In2BNAs2 (Cm)

This crystal was derived from Ga2BNP2 (Cm; itself made from GaP by substitution) by replacing Ga by In, then replacing P by As.

How was it computed?
r2SCAN: meta-GGA DFT, gave the structure
HSE06: hybrid DFT, relaxed for itself
PBEsol: plane-wave DFT, relaxed for itself
PET-OMat-S: machine-learned potential, relaxed for itself

Computing times, on virtual CPUs of a shared AMD EPYC server
Method | k-points | One run
r2SCAN | 11×8×11 | 3.2 min on 1 CPU
PBEsol | 11×8×11 | 2.2 min on 1 CPU
r2SCAN+SOC | 11×8×11 | 2.1 min on 4 CPUs
HSE06 | 9×7×9 | 68 s on 8 CPUs
PET-OMat-S | n/a | under 1 s on 1 CPU
One run is the wall time to compute the 6-atom cell from scratch, at fixed geometry with those k-points, plus any analysis of its bands, orbitals and charges, which differs between methods.

HSE06 tends to make a metal's bands too wide and its moments too large, so a GGA is often nearer to measurement. The density of states is a broadened average over interpolated bands, and can be 20% or more from the value at the Fermi level itself.

Where are the atoms?
The crystal is monoclinic (Cm). Its primitive cell in POSCAR format:
In2BNAs2
1.0
0 3.7157 0
-5.4273 0 0.0237
-2.9083 -1.8579 5.5534
B N As In
1 1 2 2
Direct
0.031 0.9243 0.0621
0.1401 0.649 0.2802
0.5079 0.1719 0.0158
0.855 0.9392 0.71
0.3144 0.6606 0.6288
0.6516 0.405 0.3032

What is known of its stability?
At 0 K, r2SCAN finds no imaginary vibration at the zone centre.

What does the calculation predict?
Property | r2SCAN | HSE06 | PBEsol | PET-OMat-S
Formation energy (eV/atom) | −0.112 | −0.043 | −0.019 | −0.016
Volume per atom (Å³) | 18.62 | 18.45 | 18.34 | 19.12
Bulk modulus (GPa) | n/a | n/a | 89 | 78
Density of states at E_F (states/eV per atom) | 0.06 | 0.02 | 0.10 | n/a
Shear modulus (GPa) | n/a | n/a | 42 | 35
Debye temperature from elasticity (K) | n/a | n/a | 330 | 306
Highest phonon at Γ (cm⁻¹) | 956 | n/a | 962 | 939

It has no band gap in r2SCAN. It has none in HSE06 either.